Relaxed structures: CdHg2Zn2Se5

Films of CdHg2Zn2Se5 with (100) faces were cut to different thicknesses. Each has the bulk's composition, and bare surfaces. Indices refer to the conventional cell of the ordered crystal (Imm2). On the tetragonal axes of the simpler crystal in which Cd and Hg aren't told apart, (100) is of the type {100}. The in-plane lattice was held at the bulk's, and all atoms relaxed.

CdHg2Zn2Se5 (Imm2), relaxed in HSE06:
{"group": "Imm2", "cell": {"a": 4.211, "b": 4.213, "c": 30.135}, "sites": [["Cd", "2a", 0, 0, 0.5072], ["Hg", "2a", 0, 0, 0.2928], ["Hg", "2a", 0, 0, 0.9003], ["Se", "2b", 0, 0.5, 0.0605], ["Se", "2b", 0, 0.5, 0.2389], ["Se", "2b", 0, 0.5, 0.4542], ["Se", "2b", 0, 0.5, 0.6498], ["Se", "2b", 0, 0.5, 0.8467], ["Zn", "2a", 0, 0, 0.105], ["Zn", "2a", 0, 0, 0.6945]]}

CdHg2Zn2Se5 (Imm2), relaxed in r2SCAN+rVV10:
{"group": "Imm2", "cell": {"a": 4.164, "b": 4.168, "c": 30.067}, "sites": [["Cd", "2b", 0, 0.5, 0.5079], ["Hg", "2b", 0, 0.5, 0.2921], ["Hg", "2b", 0, 0.5, 0.9005], ["Se", "2a", 0, 0, 0.0615], ["Se", "2a", 0, 0, 0.2377], ["Se", "2a", 0, 0, 0.4549], ["Se", "2a", 0, 0, 0.6497], ["Se", "2a", 0, 0, 0.8464], ["Zn", "2b", 0, 0.5, 0.1054], ["Zn", "2b", 0, 0.5, 0.6939]]}

The (100) surface of CdHg2Zn2Se5 (Imm2), 4.2 Å film, relaxed in HSE06:
20
Lattice="30.1326 0 0 0 4.2128 0 0 0 15.0827" pbc="T T F"
Se 10.748 0 6.145
Se 28.823 0 6.144
Se 22.653 0 6.33
Se 16.945 0 6.406
Se 4.759 0 6.478
Cd 29.998 2.106 7.084
Hg 11.884 2.106 7.185
Zn 17.919 2.106 7.183
Zn 5.715 2.106 7.28
Hg 23.818 2.106 7.321
Hg 8.752 0 7.761
Zn 20.781 0 7.803
Zn 2.853 0 7.899
Hg 26.95 0 7.898
Cd 14.932 0 7.999
Se 19.825 2.106 8.605
Se 1.879 2.106 8.677
Se 7.587 2.106 8.752
Se 13.757 2.106 8.939
Se 25.814 2.106 8.937

The (100) surface of CdHg2Zn2Se5 (Imm2), 4.2 Å film, relaxed in PBEsol:
20
Lattice="29.9152 0 0 0 4.1671 0 0 0 15.0827" pbc="T T F"
Se 10.66 0 6.201
Se 28.706 0 6.172
Se 16.892 0 6.334
Se 4.672 0 6.391
Se 22.389 0 6.358
Zn 5.614 2.084 7.216
Hg 11.819 2.084 7.236
Zn 17.816 2.084 7.18
Cd 29.854 2.084 7.159
Hg 23.591 2.084 7.329
Hg 8.633 0 7.754
Hg 26.777 0 7.846
Zn 2.859 0 7.903
Cd 14.896 0 7.924
Zn 20.571 0 7.867
Se 1.934 2.084 8.749
Se 7.431 2.084 8.725
Se 19.629 2.084 8.692
Se 13.749 2.084 8.911
Se 25.617 2.084 8.882

The (100) surface of CdHg2Zn2Se5 (Imm2), 4.2 Å film, relaxed in r2SCAN:
20
Lattice="30.2004 0 0 0 4.1926 0 0 0 15.0827" pbc="T T F"
Se 10.767 0 6.107
Se 28.876 0 6.131
Se 22.701 0 6.323
Se 16.992 0 6.427
Se 4.784 0 6.502
Cd 30.055 2.096 7.093
Hg 11.908 2.096 7.186
Zn 17.96 2.096 7.204
Zn 5.731 2.096 7.306
Hg 23.877 2.096 7.35
Hg 8.777 0 7.733
Zn 20.832 0 7.777
Zn 2.86 0 7.879
Hg 27.009 0 7.897
Cd 14.955 0 7.99
Se 19.884 2.096 8.581
Se 1.892 2.096 8.655
Se 7.601 2.096 8.759
Se 13.776 2.096 8.952
Se 25.867 2.096 8.976

The (100) surface of CdHg2Zn2Se5 (Imm2), 4.2 Å film, relaxed in r2SCAN+rVV10:
20
Lattice="30.0684 0 0 0 4.1683 0 0 0 15.0827" pbc="T T F"
Se 10.723 0 6.1
Se 28.745 0 6.112
Se 22.605 0 6.311
Se 16.91 0 6.418
Se 4.763 0 6.5
Cd 29.919 2.084 7.094
Hg 11.859 2.084 7.198
Zn 17.879 2.084 7.204
Zn 5.71 2.084 7.314
Hg 23.78 2.084 7.351
Hg 8.746 0 7.731
Zn 20.745 0 7.769
Zn 2.845 0 7.878
Hg 26.893 0 7.885
Cd 14.885 0 7.989
Se 19.797 2.084 8.583
Se 1.875 2.084 8.664
Se 7.571 2.084 8.772
Se 13.711 2.084 8.97
Se 25.757 2.084 8.983

The (100) surface of CdHg2Zn2Se5 (Imm2), 6.2 Å film, relaxed in HSE06:
30
Lattice="30.1326 0 0 0 4.2128 0 0 0 17.1654" pbc="T T F"
Se 10.46 0 6.246
Se 28.739 0 6.232
Se 16.885 0 6.325
Se 4.548 0 6.436
Se 22.319 0 6.4
Cd 30.096 2.106 6.82
Hg 11.821 2.106 6.865
Zn 17.96 2.106 6.914
Hg 23.715 2.106 6.933
Zn 5.653 2.106 6.957
Zn 3.316 0 8.583
Hg 9.177 0 8.583
Cd 15.473 0 8.583
Zn 21.152 0 8.583
Hg 27.483 0 8.583
Se 1.906 2.106 8.583
Se 7.461 2.106 8.583
Se 13.805 2.106 8.583
Se 19.733 2.106 8.583
Se 25.756 2.106 8.583
Zn 5.653 2.106 10.208
Hg 23.715 2.106 10.233
Hg 11.821 2.106 10.301
Zn 17.96 2.106 10.252
Cd 30.096 2.106 10.346
Se 4.548 0 10.729
Se 16.885 0 10.84
Se 22.319 0 10.766
Se 10.46 0 10.92
Se 28.739 0 10.933

The (100) surface of CdHg2Zn2Se5 (Imm2), 6.2 Å film, relaxed in PBEsol:
30
Lattice="29.9152 0 0 0 4.1671 0 0 0 17.1654" pbc="T T F"
Se 10.369 0 6.248
Se 28.536 0 6.226
Se 16.765 0 6.33
Se 4.499 0 6.445
Se 22.132 0 6.413
Hg 11.73 2.084 6.914
Cd 29.877 2.084 6.872
Zn 5.586 2.084 7.01
Zn 17.816 2.084 6.966
Hg 23.536 2.084 6.986
Zn 3.31 0 8.583
Hg 9.125 0 8.583
Cd 15.393 0 8.583
Zn 21.006 0 8.583
Hg 27.332 0 8.583
Se 1.919 2.084 8.583
Se 7.406 2.084 8.583
Se 13.733 2.084 8.583
Se 19.605 2.084 8.583
Se 25.6 2.084 8.583
Zn 5.586 2.084 10.156
Zn 17.816 2.084 10.199
Hg 23.536 2.084 10.179
Hg 11.73 2.084 10.252
Cd 29.877 2.084 10.293
Se 4.499 0 10.72
Se 16.765 0 10.835
Se 22.132 0 10.752
Se 10.369 0 10.917
Se 28.536 0 10.939

The (100) surface of CdHg2Zn2Se5 (Imm2), 6.2 Å film, relaxed in r2SCAN:
30
Lattice="30.2004 0 0 0 4.1926 0 0 0 17.1654" pbc="T T F"
Se 10.467 0 6.234
Se 28.816 0 6.215
Se 16.943 0 6.325
Se 4.552 0 6.446
Se 22.334 0 6.411
Cd 30.173 2.096 6.841
Hg 11.843 2.096 6.893
Zn 17.997 2.096 6.94
Zn 5.643 2.096 6.99
Hg 23.755 2.096 6.968
Zn 3.334 0 8.583
Hg 9.209 0 8.583
Cd 15.537 0 8.583
Zn 21.187 0 8.583
Hg 27.591 0 8.583
Se 1.931 2.096 8.583
Se 7.457 2.096 8.583
Se 13.856 2.096 8.583
Se 19.775 2.096 8.583
Se 25.83 2.096 8.583
Zn 5.643 2.096 10.176
Zn 17.997 2.096 10.225
Hg 23.755 2.096 10.198
Hg 11.843 2.096 10.273
Cd 30.173 2.096 10.324
Se 4.552 0 10.719
Se 16.943 0 10.84
Se 22.334 0 10.754
Se 10.467 0 10.931
Se 28.816 0 10.951

The (100) surface of CdHg2Zn2Se5 (Imm2), 6.2 Å film, relaxed in r2SCAN+rVV10:
30
Lattice="30.0684 0 0 0 4.1683 0 0 0 17.1654" pbc="T T F"
Se 10.41 0 6.231
Se 28.678 0 6.209
Se 16.86 0 6.321
Se 4.526 0 6.445
Se 22.231 0 6.412
Cd 30.039 2.084 6.849
Hg 11.789 2.084 6.906
Zn 17.918 2.084 6.944
Zn 5.622 2.084 6.996
Hg 23.657 2.084 6.982
Zn 3.325 0 8.583
Hg 9.185 0 8.583
Cd 15.479 0 8.583
Zn 21.1 0 8.583
Hg 27.493 0 8.583
Se 1.921 2.084 8.583
Se 7.431 2.084 8.583
Se 13.798 2.084 8.583
Se 19.689 2.084 8.583
Se 25.73 2.084 8.583
Zn 5.622 2.084 10.169
Zn 17.918 2.084 10.221
Hg 23.657 2.084 10.183
Hg 11.789 2.084 10.259
Cd 30.039 2.084 10.316
Se 4.526 0 10.72
Se 16.86 0 10.844
Se 22.231 0 10.753
Se 10.41 0 10.934
Se 28.678 0 10.957

The (100) surface of CdHg2Zn2Se5 (Imm2), 8.3 Å film, relaxed in HSE06:
40
Lattice="30.1326 0 0 0 4.2128 0 0 0 19.2482" pbc="T T F"
Se 28.845 0 6.084
Se 10.583 0 6.194
Se 16.953 0 6.236
Se 22.317 0 6.35
Se 4.547 0 6.461
Zn 17.94 2.106 6.962
Cd 30.062 2.106 6.975
Zn 5.576 2.106 7.111
Hg 11.858 2.106 7.082
Hg 23.64 2.106 7.084
Hg 27.151 0 8.031
Hg 8.942 0 8.177
Cd 15.328 0 8.296
Zn 21.04 0 8.411
Zn 3.207 0 8.506
Se 19.686 2.106 8.645
Se 1.859 2.106 8.692
Se 7.394 2.106 8.71
Se 25.674 2.106 8.676
Se 13.79 2.106 8.763
Se 22.46 0 10.538
Se 28.857 0 10.485
Se 4.62 0 10.603
Se 10.608 0 10.572
Se 16.925 0 10.556
Zn 18.274 2.106 10.742
Zn 5.974 2.106 10.837
Cd 0.261 2.106 10.952
Hg 24.009 2.106 11.071
Hg 12.085 2.106 11.217
Zn 20.642 0 12.137
Hg 8.573 0 12.164
Hg 26.924 0 12.166
Zn 2.873 0 12.286
Cd 14.995 0 12.273
Se 19.614 2.106 12.787
Se 7.251 2.106 12.899
Se 1.887 2.106 13.013
Se 25.649 2.106 13.054
Se 13.779 2.106 13.164

The (100) surface of CdHg2Zn2Se5 (Imm2), 8.3 Å film, relaxed in PBEsol:
40
Lattice="29.9152 0 0 0 4.1671 0 0 0 19.2482" pbc="T T F"
Se 28.639 0 6.107
Se 10.495 0 6.207
Se 16.825 0 6.256
Se 22.139 0 6.374
Se 4.505 0 6.483
Zn 17.787 2.084 7.021
Cd 29.835 2.084 7.036
Hg 11.759 2.084 7.128
Zn 5.515 2.084 7.17
Hg 23.458 2.084 7.155
Hg 26.997 0 8.089
Hg 8.891 0 8.215
Cd 15.24 0 8.322
Zn 20.888 0 8.424
Zn 3.2 0 8.521
Se 1.865 2.084 8.709
Se 7.328 2.084 8.737
Se 19.546 2.084 8.658
Se 25.495 2.084 8.721
Se 13.7 2.084 8.792
Se 10.537 0 10.527
Se 16.823 0 10.539
Se 22.286 0 10.511
Se 28.658 0 10.457
Se 4.589 0 10.59
Zn 18.158 2.084 10.727
Zn 5.931 2.084 10.824
Cd 0.282 2.084 10.926
Hg 23.849 2.084 11.033
Hg 12.039 2.084 11.159
Hg 8.501 0 12.094
Zn 20.472 0 12.079
Hg 26.717 0 12.12
Zn 2.83 0 12.227
Cd 14.878 0 12.213
Se 19.463 2.084 12.765
Se 7.182 2.084 12.874
Se 1.867 2.084 12.992
Se 25.453 2.084 13.041
Se 13.681 2.084 13.141

The (100) surface of CdHg2Zn2Se5 (Imm2), 8.3 Å film, relaxed in r2SCAN:
40
Lattice="30.2004 0 0 0 4.1926 0 0 0 19.2482" pbc="T T F"
Se 28.935 0 6.066
Se 10.628 0 6.201
Se 17.018 0 6.233
Se 22.347 0 6.369
Se 4.554 0 6.48
Zn 17.979 2.096 6.983
Cd 30.121 2.096 7.029
Zn 5.562 2.096 7.15
Hg 11.9 2.096 7.164
Hg 23.681 2.096 7.155
Hg 27.188 0 7.961
Hg 8.924 0 8.118
Cd 15.387 0 8.287
Zn 21.067 0 8.405
Zn 3.222 0 8.516
Se 19.725 2.096 8.648
Se 1.886 2.096 8.704
Se 7.381 2.096 8.728
Se 25.742 2.096 8.714
Se 13.858 2.096 8.814
Se 28.958 0 10.435
Se 10.641 0 10.534
Se 16.986 0 10.545
Se 22.481 0 10.521
Se 4.625 0 10.6
Zn 18.322 2.096 10.733
Zn 5.967 2.096 10.843
Cd 0.287 2.096 10.961
Hg 24.024 2.096 11.13
Hg 12.087 2.096 11.288
Hg 8.581 0 12.093
Zn 20.663 0 12.099
Hg 27 0 12.084
Cd 15.021 0 12.219
Zn 2.878 0 12.265
Se 19.655 2.096 12.768
Se 7.247 2.096 12.88
Se 1.918 2.096 13.016
Se 25.729 2.096 13.047
Se 13.834 2.096 13.182

The (100) surface of CdHg2Zn2Se5 (Imm2), 8.3 Å film, relaxed in r2SCAN+rVV10:
40
Lattice="30.0684 0 0 0 4.1683 0 0 0 19.2482" pbc="T T F"
Se 28.791 0 6.054
Se 10.598 0 6.217
Se 16.927 0 6.251
Se 22.243 0 6.375
Se 4.548 0 6.469
Zn 17.889 2.084 7.012
Cd 29.971 2.084 7.038
Zn 5.552 2.084 7.158
Hg 11.85 2.084 7.214
Hg 23.572 2.084 7.188
Hg 27.068 0 7.961
Hg 8.896 0 8.129
Cd 15.326 0 8.317
Zn 20.972 0 8.409
Zn 3.215 0 8.497
Se 1.881 2.084 8.688
Se 7.356 2.084 8.742
Se 19.635 2.084 8.667
Se 25.63 2.084 8.737
Se 13.8 2.084 8.865
Se 28.834 0 10.383
Se 10.596 0 10.511
Se 22.39 0 10.506
Se 4.601 0 10.581
Se 16.915 0 10.56
Zn 5.938 2.084 10.839
Zn 18.249 2.084 10.751
Cd 0.291 2.084 10.931
Hg 23.93 2.084 11.119
Hg 12.034 2.084 11.288
Hg 26.884 0 12.035
Hg 8.537 0 12.06
Zn 20.586 0 12.091
Zn 2.855 0 12.236
Cd 14.937 0 12.21
Se 19.582 2.084 12.779
Se 7.208 2.084 12.873
Se 1.893 2.084 12.997
Se 25.632 2.084 13.031
Se 13.756 2.084 13.194
